Orthorhombic MnFePtNi3 from first principles

This crystal was derived from Fe2PtNi3 (P4/mmm; itself made from NiFe by substitution) by making a 1 + 1 superlattice of Fe and Mn (100) planes.

PBEsol: plane-wave DFT (VASP), gave the structure
PET-OMat-S: machine-learned potential, relaxed for itself
r2SCAN: meta-GGA DFT (VASP), at the PBEsol geometry
OFR2: meta-GGA DFT (VASP), at the PBEsol geometry

Computing times, on virtual CPUs of a shared Intel Xeon server
Method | k-points | One run
PBEsol (VASP) | 12×6×3 | not given
r2SCAN (VASP) | 12×6×3 | not given
OFR2 (VASP) | 12×6×3 | not given
PET-OMat-S | n/a | under 1 s on 1 CPU
PBEsol+DMFT (w2dynamics) | 14×6×4 | 19 min on 16 CPUs
One run is the wall time to compute the 12-atom cell from scratch, at fixed geometry with those k-points, plus any analysis of its bands, orbitals and charges, which differs between methods. DMFT's k-points and times are for primitive cells, which can have fewer atoms, and one run covers its bands and all the iterations of its loop.

The formation energy's elemental references include antiferromagnetic fcc Mn. OFR2 is an orbital-free form of r2SCAN, made for metals, which takes the density's Laplacian in place of the kinetic energy density. The density of states is a broadened average over interpolated bands, and can be 20% or more from the value at the Fermi level itself. The spins were started parallel, and another order may lie lower.

{"space_group": "Pmmm (No. 47)", "abc_angstrom": [2.619, 5.245, 10.342], "angles": [90, 90, 90], "sites": [["Mn", "2q", 0, 0, 0.158], ["Fe", "2r", 0, 0.5, 0.1627], ["Ni", "2o", 0.5, 0.2573, 0], ["Ni", "4v", 0.5, 0.2496, 0.3195], ["Pt", "1c", 0, 0, 0.5], ["Pt", "1g", 0, 0.5, 0.5]]}

Property | Method and value
Formation energy (eV/atom) | PBEsol gives 0.003, PET-OMat-S gives −0.057
Spin moment per atom (μB) | PBEsol gives 1.34, r2SCAN gives 1.50, OFR2 gives 1.42
Volume per atom (Å³) | PBEsol gives 11.84, PET-OMat-S gives 12.32
Bulk modulus (GPa) | PET-OMat-S gives 174
Density of states within 0.4 eV of E_F (states/eV per atom) | PBEsol gives 1.28, r2SCAN gives 0.80, OFR2 gives 1.02

It has no band gap in PBEsol. Dynamical mean-field theory (PBEsol+DMFT in w2dynamics; U = 6.6 eV and J = 0.82 eV on Fe d; U = 6 eV and J = 0.76 eV on Mn d; U = 8.5 eV and J = 0.93 eV on Ni d) describes the paramagnet at 600 K. Such results depend on U and J. The paramagnet is a bad metal, in which d electrons of Mn and Fe scatter too strongly to form quasiparticles, so it has no mass enhancement. It has unscreened d moments of up to 3.4 μB.

At 0 K, PET-OMat-S finds no imaginary vibration at the zone centre.